Crystal record: ZnCuSn2P3Sb (P1)

ZnCuSn2P3Sb was modelled from Zn2Sn2P3Sb (C2) by replacing 50% of the Zn by Mg in an ordered pattern, then replacing Mg by Cu.

Method
Structure relaxed by r2SCAN in a DFT program. Relaxed separately: the hybrid HSE06, PBEsol and the machine-learned potential PET-OMAD-S.

Computing times, on virtual CPUs of a shared AMD EPYC server
Method | k-points | One run
r2SCAN | 8×7×7 | 6.1 min on 2 CPUs
PBEsol | 8×7×7 | 3.9 min on 1 CPU
HSE06 | 8×7×7 | 3 min on 16 CPUs
PET-OMAD-S | n/a | under 1 s on 1 CPU
One run is the wall time to compute the 8-atom cell from scratch, at fixed geometry with those k-points, plus any analysis of its bands, orbitals and charges, which differs between methods.

The formation energy's elemental references include orthorhombic P. HSE06 tends to make a metal's bands too wide and its moments too large, so a GGA is often nearer to measurement. The density of states is a broadened average over interpolated bands, and can be 20% or more from the value at the Fermi level itself.

Properties
Property | Method and value
Formation energy (eV/atom) | r2SCAN gives −0.096, HSE06 gives −0.067, PBEsol gives −0.045, PET-OMAD-S gives −0.044
Volume per atom (Å³) | r2SCAN gives 23.69, HSE06 gives 23.82, PBEsol gives 23.29, PET-OMAD-S gives 23.23
Bulk modulus (GPa) | PET-OMAD-S gives 67
Density of states at E_F (states/eV per atom) | r2SCAN gives 0.37, HSE06 gives 0.30, PBEsol gives 0.36

It has no band gap in r2SCAN, and the states at the Fermi level are mainly P p and Sb p. It has none in HSE06 either.

Stability
At 0 K, PET-OMAD-S finds no imaginary vibration in a supercell of 64 atoms.

Structure
The crystal is triclinic, P1 (No. 1), with a = 5.693 Å, b = 5.713 Å, c = 7.024 Å, α = 113.2°, β = 112.8°, γ = 91.0°. Its sites are P (0.490, 0.193, 0.999), (0.224, 0.490, 0.510), (0.782, 0.972, 0.506); Cu (0.143, 0.870, 0.725); Zn (0.862, 0.138, 0.272); Sn (0.603, 0.330, 0.736), (0.391, 0.594, 0.258); Sb (0.003, 0.771, 0.993).